ZrTiFe2Ir2Si2 (P-4m2)

This crystal was built from ZrTiFe2Ir2Al2 (P-4m2) by replacing Al by Si.

The geometry is from r2SCAN (VASP, 450 eV cutoff) under symmetry constraints. Single-point runs followed with RPA@r2SCAN (VASP). Values from PBEsol (VASP) and the machine-learned potential PET-OMat-S follow a separate relaxation.

Computing times, on virtual CPUs of a shared Intel Xeon server
Method | k-points | One run
r2SCAN (VASP) | 8×8×6 | 4.3 min on 1 CPU
PBEsol (VASP) | 8×8×6 | 66 s on 2 CPUs
HLE17 (VASP) | 8×8×6 | 31 min on 1 CPU
revTPSS (VASP) | 8×8×6 | 4.7 min on 1 CPU
RPA@r2SCAN (VASP) | n/a | 2.1 h on 16 CPUs
PET-OMat-S | n/a | under 1 s on 1 CPU
One run is the wall time to compute the 8-atom cell from scratch, at fixed geometry with those k-points, plus any analysis of its bands, orbitals and charges, which differs between methods. The RPA's time for a cell covers about twenty starts of its program, on the primitive cell and several k-meshes, which count as one run.

The properties listed below are for a state with no moment on Fe. The RPA's numerical error is about 5 meV per atom in a crystal with a clear gap and 15 in one without, or at times three times that, so it doesn't resolve smaller differences. Its formation energies count from magnetic elements whose own energies can be 0.1 to 0.2 eV per atom off. The density of states is a broadened average over interpolated bands, and can be 20% or more from the value at the Fermi level itself.

The crystal is tetragonal (P-4m2). Its primitive cell in POSCAR format:
ZrTiFe2Ir2Si2
1.0
4.053 0 0
0 4.053 0
0 0 6.5971
Si Ti Fe Zr Ir
2 1 2 1 2
Direct
0.5 0.5 0
0 0 0.5
0.5 0.5 0.5
0 0.5 0.273
0.5 0 0.727
0 0 0
0 0.5 0.7309
0.5 0 0.2691

At 0 K, PET-OMat-S finds a vibration that is very soft or unstable.

Property | r2SCAN | PBEsol | RPA@r2SCAN | PET-OMat-S
Formation energy (eV/atom) | −0.552 | −0.682 | −0.568 | −0.624
Volume per atom (Å³) | 13.55 | 13.35 | n/a | 13.75
Bulk modulus (GPa) | n/a | n/a | n/a | 226
Density of states at E_F (states/eV per atom) | 0.48 | 0.46 | n/a | n/a

It has no band gap in r2SCAN. The hybrid HSE06 in the program VASP has no result, as it failed a test of convergence.